Relaxed structures: La2NiGeO6

One point defect at a time was put into La2NiGeO6: La vacancy; Ni-on-La antisite; Li interstitial. The perfect cell has 30 atoms. Its lattice was held, and the atoms relaxed.

A neutral La vacancy in La2NiGeO6 (C2/m), 30-atom cell, spin-polarized, not the ground state, relaxed in r2SCAN:
29
Lattice="-3.2067 0 4.5288 6.2945 0 4.5064 -4.7506 8.1945 0.0112" pbc="T T T"
O -0.646 1.554 1.117
La -3.186 5.455 1.18
O -0.787 4.116 1.428
Ge -1.537 2.652 2.316
O -2.621 1.439 3.151
O 2.461 1.399 3.152
O -2.289 6.795 3.163
O -2.677 4.089 3.364
O 2.074 4.105 3.353
La -0.052 5.509 3.415
O 4.692 0 3.681
O -0.267 2.848 3.687
O -5.017 5.346 3.699
Ni -3.152 0 4.547
Ni 1.506 2.685 4.514
Ni -3.245 5.51 4.525
O -1.443 0 5.337
O 3.23 2.801 5.431
O -1.521 5.393 5.443
La 3.112 0 5.602
O 0.898 6.64 5.634
La -1.642 2.74 5.698
O 1.008 1.332 5.81
O -3.742 6.863 5.821
O 0.757 4.078 5.946
Ge -0.168 0 6.598
Ge 0.007 5.543 6.833
O -1.077 6.756 7.668
La 1.492 2.685 7.933

A neutral La vacancy in La2NiGeO6 (C2/m), 30-atom cell, spin-polarized, not the ground state, relaxed in PBEsol:
29
Lattice="-3.1974 0 4.518 6.254 0 4.4799 -4.7257 8.1364 0.019" pbc="T T T"
O -0.634 1.534 1.089
La -3.17 5.452 1.18
O -0.673 4.085 1.345
Ge -1.567 2.649 2.303
O -2.647 1.387 3.16
O 2.39 1.438 3.201
O -2.336 6.699 3.22
O -2.621 4.046 3.276
O 2.105 4.091 3.257
La -0.056 5.451 3.408
O 4.577 0 3.645
O -0.271 2.858 3.662
O -4.996 5.279 3.681
Ni -3.167 0 4.533
Ni 1.497 2.682 4.503
Ni -3.228 5.454 4.522
O -1.454 0 5.368
O 3.247 2.764 5.411
O -1.479 5.373 5.43
La 3.045 0 5.589
O 0.895 6.602 5.588
La -1.642 2.685 5.679
O 0.965 1.349 5.83
O 0.855 4.051 5.844
O -3.761 6.787 5.849
Ge -0.162 0 6.664
Ge -0.039 5.488 6.802
O -1.119 6.75 7.659
La 1.473 2.686 7.907

A neutral Ni-on-La antisite in La2NiGeO6 (C2/m), 30-atom cell, spin-polarized, not the ground state, relaxed in r2SCAN:
30
Lattice="-3.2067 0 4.5288 6.2945 0 4.5064 -4.7506 8.1945 0.0112" pbc="T T T"
La -3.171 5.541 1.114
O -0.543 1.263 1.583
Ge 3.175 0 2.276
Ge -1.582 2.699 2.301
Ni 0.546 0 2.554
O -2.541 4.181 3.052
O 1.88 1.211 3.176
O -2.87 6.984 3.187
O -2.704 1.53 3.29
La 0.001 5.334 3.375
O 4.334 0 3.742
O -0.337 2.915 3.686
O -5.088 5.279 3.697
Ni 1.505 2.67 4.506
Ni -3.246 5.525 4.517
O 3.446 2.57 5.372
O -1.304 5.625 5.383
O -1.418 0 5.489
La -1.627 2.653 5.632
O 1.01 4.287 5.74
La 3.094 0 5.765
O -3.741 3.908 5.751
O 0.887 1.402 6.025
O -3.864 6.792 6.036
O 1 6.931 6.1
Ge -0.038 5.496 6.818
O -0.997 4.013 7.569
O -1.16 6.665 7.808
La 1.545 2.861 7.892
Ni 3.058 0 9.004

A neutral Ni-on-La antisite in La2NiGeO6 (C2/m), 30-atom cell, spin-polarized, not the ground state, relaxed in PBEsol:
30
Lattice="-3.1974 0 4.518 6.254 0 4.4799 -4.7257 8.1364 0.019" pbc="T T T"
La -3.163 5.513 1.119
O -0.544 1.251 1.566
Ge 3.163 0 2.273
Ge -1.58 2.681 2.291
Ni 0.537 0 2.546
O -2.542 4.166 3.04
O 1.86 1.212 3.167
O -2.866 6.924 3.186
O -2.715 1.513 3.28
La -0.005 5.29 3.365
O 4.315 0 3.744
O -0.338 2.898 3.692
O -5.064 5.238 3.711
Ni 1.493 2.647 4.488
Ni -3.233 5.49 4.507
O 3.413 2.556 5.328
O -1.312 5.58 5.347
O -1.43 0 5.458
La -1.634 2.623 5.618
La 3.069 0 5.749
O -3.709 3.891 5.735
O 1.017 4.246 5.716
O 0.892 1.403 6.004
O -3.834 6.733 6.023
O 0.984 6.885 6.065
Ge -0.051 5.455 6.79
O -1.014 3.97 7.539
O -1.187 6.623 7.779
La 1.524 2.846 7.864
Ni 3.026 0 8.964

A neutral Li interstitial in La2NiGeO6 (C2/m), 30-atom cell, spin-polarized, not the ground state, relaxed in r2SCAN:
{"group": "P-1", "cell": {"a": 5.549, "b": 7.741, "c": 9.472, "alpha": 114.02, "beta": 106.91, "gamma": 90.3}, "sites": [["Ge", "1g", 0, 0.5, 0.5], ["Ge", "2i", 0.3121, 0.8336, 0.1646], ["La", "2i", 0.1687, 0.9203, 0.8315], ["La", "2i", 0.2127, 0.397, 0.7985], ["La", "2i", 0.498, 0.757, 0.5117], ["Li", "1c", 0, 0.5, 0], ["Ni", "1b", 0, 0, 0.5], ["Ni", "2i", 0.3238, 0.3315, 0.1643], ["O", "2i", 0.0347, 0.2439, 0.9524], ["O", "2i", 0.0383, 0.2494, 0.4797], ["O", "2i", 0.0992, 0.444, 0.315], ["O", "2i", 0.2224, 0.8952, 0.3561], ["O", "2i", 0.2808, 0.0816, 0.1803], ["O", "2i", 0.3406, 0.5797, 0.1385], ["O", "2i", 0.3435, 0.0841, 0.6962], ["O", "2i", 0.3512, 0.5723, 0.6352], ["O", "2i", 0.4241, 0.7707, 0.9804]]}

A neutral Li interstitial in La2NiGeO6 (C2/m), 30-atom cell, spin-polarized, not the ground state, relaxed in PBEsol:
{"group": "P-1", "cell": {"a": 5.535, "b": 7.693, "c": 9.409, "alpha": 114.02, "beta": 106.96, "gamma": 90.33}, "sites": [["Ge", "1g", 0, 0.5, 0.5], ["Ge", "2i", 0.3532, 0.8305, 0.1646], ["La", "2i", 0.0828, 0.9015, 0.7977], ["La", "2i", 0.1627, 0.4108, 0.831], ["La", "2i", 0.487, 0.7446, 0.4874], ["Li", "1d", 0.5, 0, 0], ["Ni", "1b", 0, 0, 0.5], ["Ni", "2i", 0.3401, 0.3322, 0.1638], ["O", "2i", 0.0552, 0.7089, 0.9786], ["O", "2i", 0.0618, 0.2682, 0.5208], ["O", "2i", 0.1463, 0.8868, 0.3054], ["O", "2i", 0.2187, 0.4367, 0.3646], ["O", "2i", 0.2857, 0.6311, 0.6875], ["O", "2i", 0.2962, 0.0592, 0.1372], ["O", "2i", 0.3658, 0.038, 0.6408], ["O", "2i", 0.4017, 0.5964, 0.1798], ["O", "2i", 0.4098, 0.2069, 0.9497]]}
